Relaxed structures: AlB3N4

In AlB3N4, every B atom was replaced by P, Ga or In. Each began in the structure of AlB3N4, and the atoms and the lattice relaxed within its symmetry.

AlGa3N4 (Imm2), unstable to distortion according to a learned potential, relaxed in PBE+D3(BJ):
{"group": "Imm2", "cell": {"a": 3.201, "b": 11.799, "c": 5.536}, "sites": [["Al", "2b", 0, 0.5, 0.0036], ["Ga", "2a", 0, 0, 0.9989], ["Ga", "4d", 0, 0.2514, 0.6658], ["N", "2a", 0, 0, 0.6609], ["N", "2b", 0, 0.5, 0.6742], ["N", "4d", 0, 0.2523, 0.3321]]}

AlIn3N4 (Imm2), unstable to distortion according to a learned potential, relaxed in PBE+D3(BJ):
{"group": "Imm2", "cell": {"a": 3.336, "b": 10.81, "c": 6.257}, "sites": [["Al", "2b", 0, 0.5, 0.0146], ["In", "2a", 0, 0, 0.0457], ["In", "4d", 0, 0.2616, 0.3132], ["N", "2a", 0, 0, 0.3908], ["N", "2b", 0, 0.5, 0.3105], ["N", "4d", 0, 0.3041, 0.6394]]}
